Relaxed structures: GaAlAs2

Biaxial strain was applied to GaAlAs2 in the (0001) plane. Positive strain is tensile. The atoms and the rest of the lattice relaxed, so that the only stress is the imposed one.

GaAlAs2 (P3m1), relaxed in r2SCAN (VASP):
{"group": "P3m1", "cell": {"a": 4.0, "c": 6.589}, "sites": [["Al", "1a", 0, 0, 0.4988], ["As", "1a", 0, 0, 0.8734], ["As", "1c", "2/3", "1/3", 0.3748], ["Ga", "1c", "2/3", "1/3", 0.001]]}

GaAlAs2 (P3m1), relaxed in optPBE-vdW (VASP):
{"group": "P3m1", "cell": {"a": 4.061, "c": 6.692}, "sites": [["Al", "1a", 0, 0, 0.4988], ["As", "1a", 0, 0, 0.8724], ["As", "1c", "2/3", "1/3", 0.3758], ["Ga", "1c", "2/3", "1/3", 0.001]]}

GaAlAs2 (P3m1), relaxed in SCAN (GPAW):
{"group": "P3m1", "cell": {"a": 4.001, "c": 6.591}, "sites": [["Al", "1a", 0, 0, 0.4986], ["As", "1a", 0, 0, 0.8731], ["As", "1c", "2/3", "1/3", 0.3752], ["Ga", "1c", "2/3", "1/3", 0.0012]]}

GaAlAs2 (P3m1), +0.5% biaxial strain in the (0001) plane, relaxed in r2SCAN (VASP):
{"group": "P3m1", "cell": {"a": 4.02, "c": 6.576}, "sites": [["Al", "1a", 0, 0, 0.4983], ["As", "1a", 0, 0, 0.8738], ["As", "1c", "2/3", "1/3", 0.3753], ["Ga", "1c", "2/3", "1/3", 0.0006]]}

GaAlAs2 (P3m1), +0.5% biaxial strain in the (0001) plane, relaxed in PBEsol (VASP):
{"group": "P3m1", "cell": {"a": 4.02, "c": 6.571}, "sites": [["Al", "1a", 0, 0, 0.4984], ["As", "1a", 0, 0, 0.8745], ["As", "1c", "2/3", "1/3", 0.3749], ["Ga", "1c", "2/3", "1/3", 0.0002]]}

GaAlAs2 (P3m1), +0.5% biaxial strain in the (0001) plane, relaxed in optPBE-vdW (VASP):
{"group": "P3m1", "cell": {"a": 4.081, "c": 6.68}, "sites": [["Al", "1a", 0, 0, 0.4983], ["As", "1a", 0, 0, 0.8728], ["As", "1c", "2/3", "1/3", 0.3763], ["Ga", "1c", "2/3", "1/3", 0.0006]]}

GaAlAs2 (P3m1), +0.5% biaxial strain in the (0001) plane, relaxed in LDA (Quantum ESPRESSO):
{"group": "P3m1", "cell": {"a": 3.984, "c": 6.516}, "sites": [["Al", "1a", 0, 0, 0.4984], ["As", "1a", 0, 0, 0.8746], ["As", "1c", "2/3", "1/3", 0.3747], ["Ga", "1c", "2/3", "1/3", 0.0003]]}

GaAlAs2 (P3m1), +0.5% biaxial strain in the (0001) plane, relaxed in SCAN (GPAW):
{"group": "P3m1", "cell": {"a": 4.021, "c": 6.578}, "sites": [["Al", "1a", 0, 0, 0.4981], ["As", "1a", 0, 0, 0.8735], ["As", "1c", "2/3", "1/3", 0.3758], ["Ga", "1c", "2/3", "1/3", 0.0007]]}

GaAlAs2 (P3m1), +1% biaxial strain in the (0001) plane, relaxed in r2SCAN (VASP):
{"group": "P3m1", "cell": {"a": 4.04, "c": 6.564}, "sites": [["Al", "1a", 0, 0, 0.4978], ["As", "1a", 0, 0, 0.8742], ["As", "1c", "2/3", "1/3", 0.3759], ["Ga", "1c", "2/3", "1/3", 0.0002]]}

GaAlAs2 (P3m1), +1% biaxial strain in the (0001) plane, relaxed in PBEsol (VASP):
{"group": "P3m1", "cell": {"a": 4.04, "c": 6.557}, "sites": [["Al", "1a", 0, 0, 0.4978], ["As", "1a", 0, 0, 0.8749], ["As", "1c", "2/3", "1/3", 0.3755], ["Ga", "1c", "2/3", "1/3", 0.9998]]}

GaAlAs2 (P3m1), +1% biaxial strain in the (0001) plane, relaxed in optPBE-vdW (VASP):
{"group": "P3m1", "cell": {"a": 4.101, "c": 6.668}, "sites": [["Al", "1a", 0, 0, 0.4978], ["As", "1a", 0, 0, 0.8731], ["As", "1c", "2/3", "1/3", 0.3768], ["Ga", "1c", "2/3", "1/3", 0.0002]]}

GaAlAs2 (P3m1), +1% biaxial strain in the (0001) plane, relaxed in LDA (Quantum ESPRESSO):
{"group": "P3m1", "cell": {"a": 4.004, "c": 6.502}, "sites": [["Al", "1a", 0, 0, 0.4978], ["As", "1a", 0, 0, 0.875], ["As", "1c", "2/3", "1/3", 0.3753], ["Ga", "1c", "2/3", "1/3", 0.9999]]}

GaAlAs2 (P3m1), +1% biaxial strain in the (0001) plane, relaxed in SCAN (GPAW):
{"group": "P3m1", "cell": {"a": 4.041, "c": 6.565}, "sites": [["Al", "1a", 0, 0, 0.4976], ["As", "1a", 0, 0, 0.8738], ["As", "1c", "2/3", "1/3", 0.3763], ["Ga", "1c", "2/3", "1/3", 0.0003]]}

GaAlAs2 (P3m1), +1.5% biaxial strain in the (0001) plane, relaxed in r2SCAN (VASP):
{"group": "P3m1", "cell": {"a": 4.06, "c": 6.552}, "sites": [["Al", "1a", 0, 0, 0.4973], ["As", "1a", 0, 0, 0.8745], ["As", "1c", "2/3", "1/3", 0.3764], ["Ga", "1c", "2/3", "1/3", 0.9997]]}

GaAlAs2 (P3m1), +1.5% biaxial strain in the (0001) plane, relaxed in PBEsol (VASP):
{"group": "P3m1", "cell": {"a": 4.06, "c": 6.543}, "sites": [["Al", "1a", 0, 0, 0.4972], ["As", "1a", 0, 0, 0.8753], ["As", "1c", "2/3", "1/3", 0.3761], ["Ga", "1c", "2/3", "1/3", 0.9993]]}

GaAlAs2 (P3m1), +1.5% biaxial strain in the (0001) plane, relaxed in optPBE-vdW (VASP):
{"group": "P3m1", "cell": {"a": 4.121, "c": 6.656}, "sites": [["Al", "1a", 0, 0, 0.4974], ["As", "1a", 0, 0, 0.8735], ["As", "1c", "2/3", "1/3", 0.3774], ["Ga", "1c", "2/3", "1/3", 0.9998]]}

GaAlAs2 (P3m1), +1.5% biaxial strain in the (0001) plane, relaxed in LDA (Quantum ESPRESSO):
{"group": "P3m1", "cell": {"a": 4.024, "c": 6.488}, "sites": [["Al", "1a", 0, 0, 0.4972], ["As", "1a", 0, 0, 0.8754], ["As", "1c", "2/3", "1/3", 0.376], ["Ga", "1c", "2/3", "1/3", 0.9994]]}

GaAlAs2 (P3m1), +1.5% biaxial strain in the (0001) plane, relaxed in SCAN (GPAW):
{"group": "P3m1", "cell": {"a": 4.061, "c": 6.552}, "sites": [["Al", "1a", 0, 0, 0.4971], ["As", "1a", 0, 0, 0.8742], ["As", "1c", "2/3", "1/3", 0.3768], ["Ga", "1c", "2/3", "1/3", 0.9998]]}

GaAlAs2 (P3m1), +1.5% biaxial strain in the (0001) plane, other dimensions held, relaxed in r2SCAN (VASP):
{"group": "P3m1", "cell": {"a": 4.06, "c": 6.589}, "sites": [["Al", "1a", 0, 0, 0.4977], ["As", "1a", 0, 0, 0.8742], ["As", "1c", "2/3", "1/3", 0.376], ["Ga", "1c", "2/3", "1/3", 0.0001]]}

GaAlAs2 (P3m1), +1.5% biaxial strain in the (0001) plane, other dimensions held, relaxed in PBEsol (VASP):
{"group": "P3m1", "cell": {"a": 4.06, "c": 6.585}, "sites": [["Al", "1a", 0, 0, 0.4977], ["As", "1a", 0, 0, 0.8749], ["As", "1c", "2/3", "1/3", 0.3756], ["Ga", "1c", "2/3", "1/3", 0.9998]]}

GaAlAs2 (P3m1), +1.5% biaxial strain in the (0001) plane, other dimensions held, relaxed in optPBE-vdW (VASP):
{"group": "P3m1", "cell": {"a": 4.121, "c": 6.692}, "sites": [["Al", "1a", 0, 0, 0.4978], ["As", "1a", 0, 0, 0.8732], ["As", "1c", "2/3", "1/3", 0.377], ["Ga", "1c", "2/3", "1/3", 0.0001]]}

GaAlAs2 (P3m1), +1.5% biaxial strain in the (0001) plane, other dimensions held, relaxed in LDA (Quantum ESPRESSO):
{"group": "P3m1", "cell": {"a": 4.024, "c": 6.53}, "sites": [["Al", "1a", 0, 0, 0.4978], ["As", "1a", 0, 0, 0.875], ["As", "1c", "2/3", "1/3", 0.3754], ["Ga", "1c", "2/3", "1/3", 0.9998]]}

GaAlAs2 (P3m1), +1.5% biaxial strain in the (0001) plane, other dimensions held, relaxed in SCAN (GPAW):
{"group": "P3m1", "cell": {"a": 4.061, "c": 6.591}, "sites": [["Al", "1a", 0, 0, 0.4975], ["As", "1a", 0, 0, 0.8739], ["As", "1c", "2/3", "1/3", 0.3764], ["Ga", "1c", "2/3", "1/3", 0.0002]]}
